Relaxed structures: Ga2Al2P3As

In Ga2Al2P3As, every P atom was replaced by N or Sb. Each began in the structure of Ga2Al2P3As, and the atoms and the lattice relaxed within its symmetry.

Ga2Al2P3As (Pmm2), relaxed in r2SCAN (our DFT code):
{"group": "Pmm2", "cell": {"a": 3.904, "b": 3.904, "c": 11.018}, "sites": [["Al", "1d", 0.5, 0.5, 0.2479], ["Al", "1d", 0.5, 0.5, 0.7564], ["As", "1b", 0, 0.5, 0.625], ["Ga", "1a", 0, 0, 0.0024], ["Ga", "1a", 0, 0, 0.4935], ["P", "1b", 0, 0.5, 0.1253], ["P", "1c", 0.5, 0, 0.3705], ["P", "1c", 0.5, 0, 0.8791]]}

Ga2Al2P3As (Pmm2), relaxed in PBEsol (VASP):
{"group": "Pmm2", "cell": {"a": 3.898, "b": 3.9, "c": 10.999}, "sites": [["Al", "1d", 0.5, 0.5, 0.2478], ["Al", "1d", 0.5, 0.5, 0.7568], ["As", "1b", 0, 0.5, 0.6247], ["Ga", "1a", 0, 0, 0.0026], ["Ga", "1a", 0, 0, 0.493], ["P", "1b", 0, 0.5, 0.125], ["P", "1c", 0.5, 0, 0.3705], ["P", "1c", 0.5, 0, 0.8797]]}

Ga2Al2N3As (Pmm2), relaxed in r2SCAN (our DFT code):
{"group": "Pmm2", "cell": {"a": 3.348, "b": 3.372, "c": 9.389}, "sites": [["Al", "1d", 0.5, 0.5, 0.2011], ["Al", "1d", 0.5, 0.5, 0.7651], ["As", "1c", 0.5, 0, 0.3752], ["Ga", "1a", 0, 0, 0.5483], ["Ga", "1a", 0, 0, 0.9811], ["N", "1b", 0, 0.5, 0.0966], ["N", "1b", 0, 0.5, 0.6645], ["N", "1c", 0.5, 0, 0.868]]}

Ga2Al2N3As (Pmm2), relaxed in PBEsol (VASP):
{"group": "Pmm2", "cell": {"a": 3.33, "b": 3.351, "c": 9.504}, "sites": [["Al", "1d", 0.5, 0.5, 0.1984], ["Al", "1d", 0.5, 0.5, 0.7655], ["As", "1c", 0.5, 0, 0.3756], ["Ga", "1a", 0, 0, 0.5508], ["Ga", "1a", 0, 0, 0.9815], ["N", "1b", 0, 0.5, 0.0959], ["N", "1b", 0, 0.5, 0.6643], ["N", "1c", 0.5, 0, 0.868]]}

Ga2Al2Sb3As (Pmm2), relaxed in PBEsol (VASP):
{"group": "Pmm2", "cell": {"a": 4.268, "b": 4.271, "c": 12.014}, "sites": [["Al", "1d", 0.5, 0.5, 0.2543], ["Al", "1d", 0.5, 0.5, 0.7363], ["As", "1b", 0, 0.5, 0.6258], ["Ga", "1a", 0, 0, 0.5135], ["Ga", "1a", 0, 0, 0.995], ["Sb", "1b", 0, 0.5, 0.1235], ["Sb", "1c", 0.5, 0, 0.3849], ["Sb", "1c", 0.5, 0, 0.8667]]}
